Relaxed structures: Co7AuIn4

In Co7AuIn4, one In atom in 8 (next to 1 Au, 10 Co and 3 In) was replaced by Al or Zn. All runs used one cell of 24 atoms, in which the atoms and the lattice relaxed.

Al substituting for In (next to 1 Au, 10 Co and 3 In) in Co7AuIn4 (P2/m), 1 in 8, spin-polarized, relaxed in r2SCAN:
24
Lattice="-5.3264 -4.2848 -0.0455 5.3264 -4.2848 0.0455 -0.1993 4.2848 7.4912" pbc="T T T"
Co 2.683 -4.285 0.14
In 1.618 -6.432 1.271
In 1.618 -2.137 1.271
Co -1.002 -6.596 1.48
Co -1.002 -1.973 1.48
In -1.82 -4.285 2.457
Co 0.794 -4.285 2.554
Al 3.316 -4.285 2.551
Co 0.425 0 2.624
Co 2.674 -2.193 3.718
Co -2.653 -2.092 3.673
Co -0.072 -6.387 3.77
Co -0.072 -2.183 3.77
Co -0.886 0 4.741
Co -0.912 -4.285 4.876
In -3.646 0 4.932
In 1.712 0 4.972
Co 0.784 -2.116 6.111
Co 0.784 2.116 6.111
In -1.818 -2.144 6.236
In -1.818 2.144 6.236
Au -5.503 0 7.422
Co -2.876 0 7.462
Au -0.246 0 7.479

Al substituting for In (next to 1 Au, 10 Co and 3 In) in Co7AuIn4 (P2/m), 1 in 8, spin-polarized, relaxed in PBEsol:
24
Lattice="-5.245 -4.1903 -0.0086 5.245 -4.1903 0.0086 -0.2474 4.1903 7.4043" pbc="T T T"
Co 2.618 -4.19 0.113
In 1.589 -6.296 1.256
In 1.589 -2.085 1.256
Co -0.997 -6.405 1.43
Co -0.997 -1.976 1.43
In -1.805 -4.19 2.443
Co 0.772 -4.19 2.542
Al 3.348 -4.19 2.508
Co 0.526 0 2.55
Co -0.12 -2.085 3.705
Co 2.609 -2.147 3.676
Co -2.636 -2.043 3.667
Co -0.12 2.085 3.705
Co -0.911 -4.19 4.827
Co -0.935 0 4.755
In -3.618 0 4.895
In 1.629 0 4.887
Co 0.701 -2.091 6.019
Co 0.701 2.091 6.019
In -1.862 -2.1 6.193
In -1.862 2.1 6.193
Co -2.9 0 7.389
Au -0.27 0 7.402
Au 4.982 0 7.403

Zn substituting for In (next to 1 Au, 10 Co and 3 In) in Co7AuIn4 (P2/m), 1 in 8, spin-polarized, relaxed in r2SCAN:
24
Lattice="-5.3458 -4.2778 -0.0407 5.3458 -4.2778 0.0407 -0.2073 4.2778 7.5303" pbc="T T T"
Au -0.074 -4.278 -0.001
In 1.632 -6.399 1.313
In 1.632 -2.156 1.313
Co -0.982 -6.569 1.517
Co -0.982 -1.987 1.517
In -1.858 -4.278 2.47
Zn 3.252 -4.278 2.469
Co 0.72 -4.278 2.604
Co 0.382 0 2.619
Co -2.58 -2.062 3.715
Co -0.032 -2.192 3.808
Co 2.766 -2.215 3.756
Co -5.378 -2.086 3.767
Co -0.929 0 4.743
Co -0.919 -4.278 4.9
In 1.693 0 4.915
In -3.666 0 4.959
Co 0.815 -2.095 6.197
Co 0.815 2.095 6.197
In -1.807 -2.135 6.282
In -1.807 2.135 6.282
Au -0.208 -4.278 7.501
Co -2.936 0 7.507
Co 2.412 0 7.505

Zn substituting for In (next to 1 Au, 10 Co and 3 In) in Co7AuIn4 (P2/m), 1 in 8, spin-polarized, relaxed in PBEsol:
24
Lattice="-5.2563 -4.1971 -0.0247 5.2563 -4.1971 0.0247 -0.2252 4.1971 7.3856" pbc="T T T"
Co 2.602 -4.197 0.057
In 1.618 -6.29 1.275
In 1.618 -2.104 1.275
Co -0.961 -6.396 1.44
Co -0.961 -1.998 1.44
In -1.848 -4.197 2.418
Co 0.7 -4.197 2.53
Zn 3.309 -4.197 2.477
Co 0.502 0 2.546
Co -2.587 -2.058 3.672
Co -0.096 -2.094 3.713
Co 2.669 -2.139 3.697
Co -0.096 2.094 3.713
Co -0.925 0 4.729
Co -0.909 -4.197 4.806
In 1.644 -4.197 4.866
In 1.641 0 4.87
Co 0.743 -2.098 6.025
Co 0.743 2.098 6.025
In -1.831 -2.101 6.183
In -1.831 2.101 6.183
Co -2.906 0 7.339
Au -0.26 0 7.376
Au 5.007 0 7.406
